Relaxed structures: InSb

Biaxial strain was applied to InSb in the (100) plane. Positive strain is tensile. The atoms and the rest of the lattice relaxed, so that the only stress is the imposed one.

InSb (Cmcm), relaxed in MS-PBEl (VASP):
{"group": "Cmcm", "cell": {"a": 6.059, "b": 6.181, "c": 17.901}, "sites": [["In", "4c", 0, 0.0828, 0.75], ["In", "8f", 0, 0.436, 0.5872], ["Sb", "4c", 0, 0.4219, 0.25], ["Sb", "8f", 0, 0.0641, 0.0776]]}

InSb (Cmcm), relaxed in LDA (CP2K):
{"group": "Cmcm", "cell": {"a": 5.981, "b": 6.089, "c": 17.847}, "sites": [["In", "4c", 0, 0.0698, 0.75], ["In", "8f", 0, 0.4416, 0.5877], ["Sb", "4c", 0, 0.435, 0.25], ["Sb", "8f", 0, 0.058, 0.0775]]}

InSb (Cmcm), -1% biaxial strain in the (100) plane, relaxed in r2SCAN (VASP):
{"group": "Cmcm", "cell": {"a": 6.103, "b": 6.104, "c": 18.24}, "sites": [["In", "4c", 0, 0.0545, 0.75], ["In", "8f", 0, 0.4528, 0.5883], ["Sb", "4c", 0, 0.4483, 0.25], ["Sb", "8f", 0, 0.0477, 0.0764]]}

InSb (Cmcm), -1% biaxial strain in the (100) plane, relaxed in PBEsol (VASP):
{"group": "Cmcm", "cell": {"a": 6.031, "b": 6.175, "c": 17.098}, "sites": [["In", "4c", 0, 0.0705, 0.75], ["In", "8f", 0, 0.3943, 0.5857], ["Sb", "4c", 0, 0.4314, 0.25], ["Sb", "8f", 0, 0.1075, 0.0773]]}

InSb (Cmcm), -1% biaxial strain in the (100) plane, relaxed in MS-PBEl (VASP) (doubtful: the cells may differ in a second way, such as a distortion that only some of them made, so their differences needn't come from the stated change):
{"group": "Cmcm", "cell": {"a": 6.069, "b": 6.112, "c": 17.796}, "sites": [["In", "4c", 0, 0.0791, 0.75], ["In", "8f", 0, 0.4183, 0.5868], ["Sb", "4c", 0, 0.4243, 0.25], ["Sb", "8f", 0, 0.0812, 0.0769]]}

InSb (Cmcm), -1% biaxial strain in the (100) plane, relaxed in LDA (CP2K):
{"group": "Cmcm", "cell": {"a": 5.995, "b": 6.028, "c": 17.673}, "sites": [["In", "4c", 0, 0.0691, 0.75], ["In", "8f", 0, 0.4374, 0.5871], ["Sb", "4c", 0, 0.4347, 0.25], ["Sb", "8f", 0, 0.0623, 0.0778]]}

InSb (Cmcm), +1% biaxial strain in the (100) plane, relaxed in r2SCAN (VASP):
{"group": "Cmcm", "cell": {"a": 6.05, "b": 6.228, "c": 18.608}, "sites": [["In", "4c", 0, 0.0574, 0.75], ["In", "8f", 0, 0.4549, 0.5906], ["Sb", "4c", 0, 0.4487, 0.25], ["Sb", "8f", 0, 0.0461, 0.0754]]}

InSb (Cmcm), +1% biaxial strain in the (100) plane, relaxed in PBEsol (VASP):
{"group": "Cmcm", "cell": {"a": 6.008, "b": 6.299, "c": 17.444}, "sites": [["In", "4c", 0, 0.0578, 0.75], ["In", "8f", 0, 0.3968, 0.5866], ["Sb", "4c", 0, 0.4451, 0.25], ["Sb", "8f", 0, 0.1065, 0.0755]]}

InSb (Cmcm), +1% biaxial strain in the (100) plane, relaxed in MS-PBEl (VASP) (doubtful: the cells may differ in a second way, such as a distortion that only some of them made, so their differences needn't come from the stated change):
{"group": "Cmcm", "cell": {"a": 6.05, "b": 6.235, "c": 18.156}, "sites": [["In", "4c", 0, 0.0836, 0.75], ["In", "8f", 0, 0.4535, 0.5879], ["Sb", "4c", 0, 0.4222, 0.25], ["Sb", "8f", 0, 0.0498, 0.0775]]}

InSb (Cmcm), +1% biaxial strain in the (100) plane, relaxed in LDA (CP2K):
{"group": "Cmcm", "cell": {"a": 5.964, "b": 6.15, "c": 18.03}, "sites": [["In", "4c", 0, 0.071, 0.75], ["In", "8f", 0, 0.4456, 0.5886], ["Sb", "4c", 0, 0.4353, 0.25], ["Sb", "8f", 0, 0.0541, 0.0772]]}

InSb (Cmcm), +2% biaxial strain in the (100) plane, relaxed in r2SCAN (VASP):
{"group": "Cmcm", "cell": {"a": 6.027, "b": 6.289, "c": 18.792}, "sites": [["In", "4c", 0, 0.0623, 0.75], ["In", "8f", 0, 0.4576, 0.5917], ["Sb", "4c", 0, 0.4463, 0.25], ["Sb", "8f", 0, 0.044, 0.0749]]}

InSb (Cmcm), +2% biaxial strain in the (100) plane, relaxed in PBEsol (VASP):
{"group": "Cmcm", "cell": {"a": 5.992, "b": 6.362, "c": 17.617}, "sites": [["In", "4c", 0, 0.0535, 0.75], ["In", "8f", 0, 0.3983, 0.587], ["Sb", "4c", 0, 0.4516, 0.25], ["Sb", "8f", 0, 0.1058, 0.0746]]}

InSb (Cmcm), +2% biaxial strain in the (100) plane, relaxed in MS-PBEl (VASP):
{"group": "Cmcm", "cell": {"a": 6.016, "b": 6.297, "c": 18.336}, "sites": [["In", "4c", 0, 0.0818, 0.75], ["In", "8f", 0, 0.4385, 0.5895], ["Sb", "4c", 0, 0.4274, 0.25], ["Sb", "8f", 0, 0.0603, 0.0762]]}

InSb (Cmcm), +2% biaxial strain in the (100) plane, relaxed in LDA (CP2K):
{"group": "Cmcm", "cell": {"a": 5.943, "b": 6.211, "c": 18.208}, "sites": [["In", "4c", 0, 0.0746, 0.75], ["In", "8f", 0, 0.4483, 0.5898], ["Sb", "4c", 0, 0.4339, 0.25], ["Sb", "8f", 0, 0.0515, 0.0767]]}

InSb (Cmcm), +2% biaxial strain in the (100) plane, other dimensions held, relaxed in r2SCAN (VASP):
{"group": "Cmcm", "cell": {"a": 6.078, "b": 6.289, "c": 18.792}, "sites": [["In", "4c", 0, 0.0564, 0.75], ["In", "8f", 0, 0.4572, 0.5913], ["Sb", "4c", 0, 0.4511, 0.25], ["Sb", "8f", 0, 0.044, 0.0749]]}

InSb (Cmcm), +2% biaxial strain in the (100) plane, other dimensions held, relaxed in PBEsol (VASP):
{"group": "Cmcm", "cell": {"a": 6.022, "b": 6.362, "c": 17.617}, "sites": [["In", "4c", 0, 0.0533, 0.75], ["In", "8f", 0, 0.399, 0.5868], ["Sb", "4c", 0, 0.4514, 0.25], ["Sb", "8f", 0, 0.105, 0.0747]]}

InSb (Cmcm), +2% biaxial strain in the (100) plane, other dimensions held, relaxed in MS-PBEl (VASP):
{"group": "Cmcm", "cell": {"a": 6.062, "b": 6.297, "c": 18.336}, "sites": [["In", "4c", 0, 0.0729, 0.75], ["In", "8f", 0, 0.438, 0.589], ["Sb", "4c", 0, 0.4337, 0.25], ["Sb", "8f", 0, 0.061, 0.0761]]}

InSb (Cmcm), +2% biaxial strain in the (100) plane, other dimensions held, relaxed in LDA (CP2K):
{"group": "Cmcm", "cell": {"a": 5.982, "b": 6.211, "c": 18.208}, "sites": [["In", "4c", 0, 0.0712, 0.75], ["In", "8f", 0, 0.4492, 0.5894], ["Sb", "4c", 0, 0.4368, 0.25], ["Sb", "8f", 0, 0.0508, 0.0767]]}
